Relaxed structures: MoTeO6

Biaxial strain was applied to MoTeO6 in the (010) plane. Positive strain is tensile. Indices refer to the conventional cell of the ordered crystal (Pmn21). The atoms and the rest of the lattice relaxed, so that the only stress is the imposed one.

MoTeO6 (Pmn21), -2% biaxial strain in the (010) plane, relaxed in rev-vdW-DF2 (VASP):
{"group": "Pmn2_1", "cell": {"a": 3.704, "b": 13.911, "c": 3.733}, "sites": [["Mo", "2a", 0, 0.1528, 0.4675], ["O", "2a", 0, 0.0319, 0.4874], ["O", "2a", 0, 0.1731, 0.9944], ["O", "2a", 0, 0.3291, 0.507], ["O", "2a", 0, 0.4887, 0.0097], ["O", "2a", 0, 0.6624, 0.5108], ["O", "2a", 0, 0.8066, 0.0115], ["Te", "2a", 0, 0.6206, 0.0116]]}

MoTeO6 (Pmn21), -1% biaxial strain in the (010) plane, relaxed in rev-vdW-DF2 (VASP):
{"group": "Pmn2_1", "cell": {"a": 3.742, "b": 13.718, "c": 3.771}, "sites": [["Mo", "2a", 0, 0.1528, 0.4616], ["O", "2a", 0, 0.0303, 0.489], ["O", "2a", 0, 0.1707, 0.9942], ["O", "2a", 0, 0.327, 0.5081], ["O", "2a", 0, 0.49, 0.0109], ["O", "2a", 0, 0.6637, 0.5122], ["O", "2a", 0, 0.8068, 0.0104], ["Te", "2a", 0, 0.6236, 0.0135]]}

MoTeO6 (Pmn21), +1% biaxial strain in the (010) plane, relaxed in rev-vdW-DF2 (VASP):
{"group": "Pmn2_1", "cell": {"a": 3.818, "b": 13.395, "c": 3.847}, "sites": [["Mo", "2a", 0, 0.153, 0.4491], ["O", "2a", 0, 0.0277, 0.4927], ["O", "2a", 0, 0.1668, 0.9941], ["O", "2a", 0, 0.324, 0.511], ["O", "2a", 0, 0.4918, 0.0138], ["O", "2a", 0, 0.6659, 0.5149], ["O", "2a", 0, 0.8071, 0.0068], ["Te", "2a", 0, 0.6283, 0.0178]]}

MoTeO6 (Pmn21), +2% biaxial strain in the (010) plane, relaxed in rev-vdW-DF2 (VASP):
{"group": "Pmn2_1", "cell": {"a": 3.856, "b": 13.255, "c": 3.885}, "sites": [["Mo", "2a", 0, 0.1531, 0.4431], ["O", "2a", 0, 0.0265, 0.4944], ["O", "2a", 0, 0.1652, 0.9942], ["O", "2a", 0, 0.3227, 0.5125], ["O", "2a", 0, 0.4924, 0.0148], ["O", "2a", 0, 0.6668, 0.5161], ["O", "2a", 0, 0.8072, 0.0045], ["Te", "2a", 0, 0.6302, 0.0205]]}

MoTeO6 (Pmn21), +2% biaxial strain in the (010) plane, other dimensions held, relaxed in rev-vdW-DF2 (VASP):
{"group": "Pmn2_1", "cell": {"a": 3.856, "b": 13.549, "c": 3.885}, "sites": [["Mo", "2a", 0, 0.1573, 0.4444], ["O", "2a", 0, 0.0335, 0.4939], ["O", "2a", 0, 0.1694, 0.9948], ["O", "2a", 0, 0.3245, 0.5121], ["O", "2a", 0, 0.4943, 0.0146], ["O", "2a", 0, 0.6647, 0.5158], ["O", "2a", 0, 0.8039, 0.0048], ["Te", "2a", 0, 0.6293, 0.0197]]}
